Crystal record: Ga5N2Sb3 (C2)

Ga5N2Sb3 was derived from Ga5N2As3 (C2; itself made from GaAs by substitution) by replacing As by Sb.

Method
Structure relaxed by PBEsol in the program VASP. Relaxed separately: the machine-learned potential MACE-MPA-0.

Computing times, on virtual CPUs of a shared server
Method | k-points | One run
PBEsol (VASP) | 8×8×6 | not given
MS2 (GPAW) | 8×8×6 | 21 min on 8 CPUs
MACE-MPA-0 | n/a | under 1 s on 1 CPU
One run is the wall time to compute the 10-atom cell from scratch, at fixed geometry with those k-points, plus any analysis of its bands, orbitals and charges, which differs between methods.

The density of states is a broadened average over interpolated bands, and can be 20% or more from the value at the Fermi level itself.

Properties
Formation energy (eV/atom): PBEsol gives −0.072, MACE-MPA-0 gives −0.046
Volume per atom (Å³): PBEsol gives 19.91, MACE-MPA-0 gives 21.01
Bulk modulus (GPa): MACE-MPA-0 gives 54
Density of states within 0.4 eV of E_F (states/eV per atom): PBEsol gives 0.05

It has no band gap in PBEsol.

Stability
At 0 K, MACE-MPA-0 finds no imaginary vibration in a supercell of 80 atoms.

Structure
Monoclinic, C2 (No. 5), with a = 11.839 Å, b = 5.423 Å, c = 8.474 Å, β = 133.0°
N 4c (0.1934, 0.347, 0.575)
Ga 4c (0.1537, 0.093, 0.369), 4c (0.2199, 0.672, 0.159), 2b (0, 0.489, 1/2)
Sb 4c (0.4098, 0.345, 0.221), 2a (0, 0.346, 0)